Relaxed structures: Ba2YbTaO6

In Ba2YbTaO6, every Yb atom was replaced by Mn or Er. Each began in the structure of Ba2YbTaO6, and the atoms and the lattice relaxed within its symmetry.

Ba2YbTaO6 (Fm-3m), relaxed in r2SCAN (VASP):
{"group": "Fm-3m", "cell": {"a": 8.383}, "sites": [["Ba", "8c", 0.25, 0.25, 0.25], ["O", "24e", 0, 0, 0.2616], ["Ta", "4b", 0, 0, 0.5], ["Yb", "4a", 0, 0, 0]]}

Ba2YbTaO6 (Fm-3m), relaxed in PBEsol (VASP):
{"group": "Fm-3m", "cell": {"a": 8.343}, "sites": [["Ba", "8c", 0.25, 0.25, 0.25], ["O", "24e", 0, 0, 0.2611], ["Ta", "4b", 0, 0, 0.5], ["Yb", "4a", 0, 0, 0]]}

Ba2MnTaO6 (Fm-3m), spin-polarized, unstable to distortion according to a learned potential, relaxed in r2SCAN (VASP):
{"group": "Fm-3m", "cell": {"a": 8.108}, "sites": [["Ba", "8c", 0.25, 0.25, 0.25], ["Mn", "4a", 0, 0, 0], ["O", "24e", 0, 0, 0.2533], ["Ta", "4b", 0, 0, 0.5]]}

Ba2MnTaO6 (Fm-3m), spin-polarized, unstable to distortion according to a learned potential, relaxed in PBEsol (VASP):
{"group": "Fm-3m", "cell": {"a": 8.048}, "sites": [["Ba", "8c", 0.25, 0.25, 0.25], ["Mn", "4a", 0, 0, 0], ["O", "24e", 0, 0, 0.252], ["Ta", "4b", 0, 0, 0.5]]}

Ba2MnTaO6 (Fm-3m), held on the lattice of Ba2YbTaO6, spin-polarized, relaxed in r2SCAN (VASP):
{"group": "Fm-3m", "cell": {"a": 8.383}, "sites": [["Ba", "8c", 0.25, 0.25, 0.25], ["Mn", "4a", 0, 0, 0], ["O", "24e", 0, 0, 0.2571], ["Ta", "4b", 0, 0, 0.5]]}

Ba2MnTaO6 (Fm-3m), held on the lattice of Ba2YbTaO6, spin-polarized, relaxed in PBEsol (VASP):
{"group": "Fm-3m", "cell": {"a": 8.343}, "sites": [["Ba", "8c", 0.25, 0.25, 0.25], ["Mn", "4a", 0, 0, 0], ["O", "24e", 0, 0, 0.2559], ["Ta", "4b", 0, 0, 0.5]]}
